Relaxed structures: MgSiO3

In MgSiO3, a fraction x of the Si atoms was replaced by Sn. Every composition used one cell of 10 atoms with 2 of these sites, and the atoms and the lattice relaxed.

MgSiO3 (R-3), relaxed in vdW-DF2 (VASP):
{"group": "R-3", "cell": {"a": 4.832, "c": 13.785}, "sites": [["Mg", "6c", 0, 0, 0.1398], ["O", "18f", 0.0116, 0.6317, 0.9261], ["Si", "6c", 0, 0, 0.3439]]}

Mg2SnSiO6 (R3), relaxed in r2SCAN (VASP):
{"group": "R3", "cell": {"a": 5.029, "c": 13.603}, "sites": [["Mg", "3a", 0, 0, 0.1394], ["Mg", "3a", 0, 0, 0.8564], ["O", "9b", 0.0125, 0.3834, 0.0796], ["O", "9b", 0.0581, 0.68, 0.9241], ["Si", "3a", 0, 0, 0.3464], ["Sn", "3a", 0, 0, 0.6469]]}

Mg2SnSiO6 (R3), relaxed in vdW-DF2 (VASP):
{"group": "R3", "cell": {"a": 5.149, "c": 13.894}, "sites": [["Mg", "3a", 0, 0, 0.1396], ["Mg", "3a", 0, 0, 0.8578], ["O", "9b", 0.0136, 0.3824, 0.0795], ["O", "9b", 0.059, 0.6811, 0.9234], ["Si", "3a", 0, 0, 0.3483], ["Sn", "3a", 0, 0, 0.6457]]}

Mg2SnSiO6 (R3), relaxed in LDA (GPAW):
{"group": "R3", "cell": {"a": 4.996, "c": 13.485}, "sites": [["Mg", "3a", 0, 0, 0.1388], ["Mg", "3a", 0, 0, 0.8562], ["O", "9b", 0.0101, 0.3824, 0.0801], ["O", "9b", 0.0571, 0.679, 0.9239], ["Si", "3a", 0, 0, 0.3466], ["Sn", "3a", 0, 0, 0.6466]]}

MgSnO3 (R-3), relaxed in vdW-DF2 (VASP):
{"group": "R-3", "cell": {"a": 5.399, "c": 14.415}, "sites": [["Mg", "6c", 0, 0, 0.1434], ["O", "18f", 0.0021, 0.3012, 0.2503], ["Sn", "6c", 0, 0, 0.3541]]}

MgSnO3 (R-3), relaxed in LDA (GPAW):
{"group": "R-3", "cell": {"a": 5.218, "c": 13.918}, "sites": [["Mg", "6c", 0, 0, 0.1434], ["O", "18f", 0.005, 0.703, 0.2509], ["Sn", "6c", 0, 0, 0.3531]]}
